Relaxed structures: TiV3O8

Shear strain was applied to TiV3O8 between [100] and [010]. The strain is the decrease of the right angle between them, in hundredths of a radian. Indices refer to the conventional cell of the ordered crystal (C2/m). On the tetragonal axes of the simpler crystal in which Ti and V aren't told apart, [010] is of the type <001> and [100] is of the type <100>. Only the atoms relaxed in the strained cells.

TiV3O8 (C2/m), +0.75% shear strain between [100] and [010], spin-polarized, relaxed in PBEsol:
{"group": "P-1", "cell": {"a": 4.552, "b": 5.346, "c": 5.382, "alpha": 63.96, "beta": 89.74, "gamma": 89.74}, "sites": [["O", "2i", 0.2003, 0.1549, 0.6446], ["O", "2i", 0.2005, 0.6433, 0.1563], ["O", "2i", 0.2991, 0.6506, 0.6516], ["O", "2i", 0.3064, 0.1506, 0.1519], ["Ti", "1a", 0, 0, 0], ["V", "1e", 0.5, 0.5, 0], ["V", "1f", 0.5, 0, 0.5], ["V", "1g", 0, 0.5, 0.5]]}

TiV3O8 (C2/m), +1.5% shear strain between [100] and [010], spin-polarized, relaxed in PBEsol:
{"group": "P-1", "cell": {"a": 4.552, "b": 5.328, "c": 5.4, "alpha": 63.96, "beta": 89.74, "gamma": 89.74}, "sites": [["O", "2i", 0.2001, 0.1542, 0.6452], ["O", "2i", 0.2006, 0.6427, 0.1569], ["O", "2i", 0.2991, 0.6501, 0.6521], ["O", "2i", 0.3064, 0.1499, 0.1526], ["Ti", "1a", 0, 0, 0], ["V", "1e", 0.5, 0.5, 0], ["V", "1f", 0.5, 0, 0.5], ["V", "1g", 0, 0.5, 0.5]]}

TiV3O8 (C2/m), +2.25% shear strain between [100] and [010], spin-polarized, relaxed in PBEsol:
{"group": "P-1", "cell": {"a": 4.552, "b": 5.31, "c": 5.418, "alpha": 63.96, "beta": 89.74, "gamma": 89.74}, "sites": [["O", "2i", 0.1999, 0.1534, 0.6458], ["O", "2i", 0.2007, 0.642, 0.1576], ["O", "2i", 0.2992, 0.6495, 0.6526], ["O", "2i", 0.3065, 0.1492, 0.1532], ["Ti", "1a", 0, 0, 0], ["V", "1e", 0.5, 0.5, 0], ["V", "1f", 0.5, 0, 0.5], ["V", "1g", 0, 0.5, 0.5]]}
